Relaxed structures: GeSb2SeTe3

In GeSb2SeTe3, every Sb atom was replaced by Sc or Bi. Each began in the structure of GeSb2SeTe3, and the atoms and the lattice relaxed within its symmetry.

GeSb2SeTe3 (Imm2), unstable to distortion according to a learned potential, relaxed in LDA (GPAW):
{"group": "Imm2", "cell": {"a": 5.836, "b": 5.934, "c": 11.709}, "sites": [["Ge", "2a", 0, 0, 0.0282], ["Sb", "2a", 0, 0, 0.5118], ["Sb", "2b", 0, 0.5, 0.7445], ["Se", "2a", 0, 0, 0.2378], ["Te", "2a", 0, 0, 0.7506], ["Te", "2b", 0, 0.5, 0.481], ["Te", "2b", 0, 0.5, 0.9961]]}

GeSc2SeTe3 (Imm2), relaxed in LDA (GPAW):
{"group": "Imm2", "cell": {"a": 5.65, "b": 5.738, "c": 11.112}, "sites": [["Ge", "2a", 0, 0, 0.023], ["Sc", "2a", 0, 0, 0.4904], ["Sc", "2b", 0, 0.5, 0.746], ["Se", "2a", 0, 0, 0.2542], ["Te", "2a", 0, 0, 0.7455], ["Te", "2b", 0, 0.5, 0.0024], ["Te", "2b", 0, 0.5, 0.4885]]}

GeBi2SeTe3 (Imm2), unstable to distortion according to a learned potential, relaxed in LDA (GPAW):
{"group": "Imm2", "cell": {"a": 5.947, "b": 6.056, "c": 11.921}, "sites": [["Bi", "2a", 0, 0, 0.5125], ["Bi", "2b", 0, 0.5, 0.7443], ["Ge", "2a", 0, 0, 0.0272], ["Se", "2a", 0, 0, 0.2335], ["Te", "2a", 0, 0, 0.7546], ["Te", "2b", 0, 0.5, 0.4799], ["Te", "2b", 0, 0.5, 0.9979]]}
